Relaxed structures: KLaZr2O6

In KLaZr2O6, every La atom was replaced by Sc or Lu. Each began in the structure of KLaZr2O6, and the atoms and the lattice relaxed within its symmetry.

KLaZr2O6 (Pmm2), unstable to distortion according to a learned potential, relaxed in r2SCAN (our DFT code):
{"group": "Pmm2", "cell": {"a": 4.114, "b": 8.33, "c": 4.147}, "sites": [["K", "1d", 0.5, 0.5, 0.4202], ["La", "1c", 0.5, 0, 0.3669], ["O", "1a", 0, 0, 0.968], ["O", "1b", 0, 0.5, 0.9334], ["O", "2g", 0, 0.2201, 0.4326], ["O", "2h", 0.5, 0.2178, 0.943], ["Zr", "2g", 0, 0.2533, 0.9201]]}

KLaZr2O6 (Pmm2), unstable to distortion according to a learned potential, relaxed in SCAN (VASP):
{"group": "Pmm2", "cell": {"a": 4.107, "b": 8.323, "c": 4.141}, "sites": [["K", "1d", 0.5, 0.5, 0.4192], ["La", "1c", 0.5, 0, 0.3654], ["O", "1a", 0, 0, 0.9683], ["O", "1b", 0, 0.5, 0.9324], ["O", "2g", 0, 0.22, 0.4326], ["O", "2h", 0.5, 0.2175, 0.9451], ["Zr", "2g", 0, 0.2534, 0.9196]]}

KScZr2O6 (Pmm2), unstable to distortion according to a learned potential, relaxed in r2SCAN (our DFT code):
{"group": "Pmm2", "cell": {"a": 4.058, "b": 8.282, "c": 4.214}, "sites": [["K", "1d", 0.5, 0.5, 0.4176], ["O", "1a", 0, 0, 0.0339], ["O", "1b", 0, 0.5, 0.9468], ["O", "2g", 0, 0.24, 0.4478], ["O", "2h", 0.5, 0.2048, 0.9684], ["Sc", "1c", 0.5, 0, 0.2211], ["Zr", "2g", 0, 0.2543, 0.914]]}

KScZr2O6 (Pmm2), unstable to distortion according to a learned potential, relaxed in SCAN (VASP):
{"group": "Pmm2", "cell": {"a": 4.055, "b": 8.278, "c": 4.205}, "sites": [["K", "1d", 0.5, 0.5, 0.4185], ["O", "1a", 0, 0, 0.0327], ["O", "1b", 0, 0.5, 0.9472], ["O", "2g", 0, 0.2393, 0.4469], ["O", "2h", 0.5, 0.2058, 0.9681], ["Sc", "1c", 0.5, 0, 0.2228], ["Zr", "2g", 0, 0.2544, 0.9145]]}

KLuZr2O6 (Pmm2), unstable to distortion according to a learned potential, relaxed in PBE (VASP):
{"group": "Pmm2", "cell": {"a": 3.633, "b": 8.013, "c": 5.171}, "sites": [["K", "1d", 0.5, 0.5, 0.3743], ["Lu", "1c", 0.5, 0, 0.2902], ["O", "1a", 0, 0, 0.0216], ["O", "1b", 0, 0.5, 0.8085], ["O", "2g", 0, 0.1735, 0.4966], ["O", "2h", 0.5, 0.245, 0.0385], ["Zr", "2g", 0, 0.2455, 0.8576]]}

KLuZr2O6 (Pmm2), unstable to distortion according to a learned potential, relaxed in SCAN (VASP):
{"group": "Pmm2", "cell": {"a": 3.595, "b": 7.966, "c": 5.082}, "sites": [["K", "1d", 0.5, 0.5, 0.374], ["Lu", "1c", 0.5, 0, 0.293], ["O", "1a", 0, 0, 0.0191], ["O", "1b", 0, 0.5, 0.8082], ["O", "2g", 0, 0.1726, 0.4924], ["O", "2h", 0.5, 0.2446, 0.042], ["Zr", "2g", 0, 0.2454, 0.8585]]}
